Tetragonal V2Ga from first principles

V2Ga was derived from V2Al (I4/mmm) by replacing Al by Ga.

How was it computed?
We optimised the atoms and lattice with plane-wave r2SCAN in our DFT code, keeping the symmetry. For comparison we relaxed it with the hybrid HSE06 (our DFT code).

Computing times, on virtual CPUs of a shared AMD EPYC server
Method | k-points | One run
r2SCAN (our DFT code) | 11×11×11 | 27 s on 1 CPU
MS-PBEl (VASP) | 11×11×11 | not given
r2SCAN+D3(BJ) (our DFT code) | 11×11×11 | 16 s on 1 CPU
HSE06 (our DFT code) | 9×9×9 | 43 s on 2 CPUs
HSEsol (our DFT code) | 9×9×9 | 36 s on 2 CPUs
PBEsol+DMFT (w2dynamics) | 18×18×18 | not given
One run is the wall time to compute the 3-atom cell from scratch, at fixed geometry with those k-points, plus any analysis of its bands, orbitals and charges, which differs between methods. DMFT's k-points and times are for primitive cells, which can have fewer atoms, and one run covers its bands and all the iterations of its loop.

The plasma energy is the unscreened one, from the bands' slopes on the Fermi surface, which was sampled on a fine grid of its own, and not on the k-mesh. It is not the plasmon's energy, which is shifted by transitions between bands. Among metals that have been measured, Drude fits to optical data mostly come within 10% of such values for simple and noble metals. They are up to about 40% lower for transition metals and their compounds, and lower still for strongly correlated ones. The mean over directions is a root mean square, and can be far from the value in any one direction: here the values in the basal plane and along c differ by a factor of up to 2.2. The resistivity is only the part that phonons cause in a perfect, ordered crystal, by the Boltzmann equation with harmonic phonons and no thermal expansion. In tests, half of 74 compounds measured 1.1 to 2 times r2SCAN's value, or 1.2 to 2.1 times PBEsol's, in part from their defects. A quarter measured more, carbides often several times as much, and a few about a third less than was computed. The mean over directions is the inverse of the mean conductivity, and is near a polycrystal's value. HSE06 tends to make a metal's bands too wide and its moments too large, so a GGA is often nearer to measurement.

Where are the atoms?
The crystal is tetragonal (I4/mmm). Its primitive cell in POSCAR format:
V2Ga
1.0
0 -3.1225 0
-3.1225 0 0
1.5613 -1.5613 -4.2128
Ga V
1 2
Direct
0 0 0
0.3213 0.6787 0.3574
0.6787 0.3213 0.6426

What does the calculation predict?
Property | Method and value
Formation energy (eV/atom) | r2SCAN gives −0.247, HSE06 gives −0.290
Volume per atom (Å³) | r2SCAN gives 13.69, HSE06 gives 13.62
Resistivity from phonons at 300 K (mean over directions), in μΩ cm | r2SCAN gives 29.0
Drude plasma energy (mean over directions), in eV | r2SCAN gives 4.04

It has no band gap in r2SCAN, and the states at the Fermi level are mainly V d. It has none in HSE06 or HSEsol either. Dynamical mean-field theory (PBEsol+DMFT in w2dynamics; U = 4.9 eV and J = 0.64 eV on V d) describes the paramagnet at 600 K. Such results depend on U and J. The paramagnet is a Fermi liquid. It has a mass enhancement of 1.4 and no large unscreened d moment.

What is known of its stability?
At 0 K, r2SCAN finds no imaginary vibration in a supercell of 192 atoms.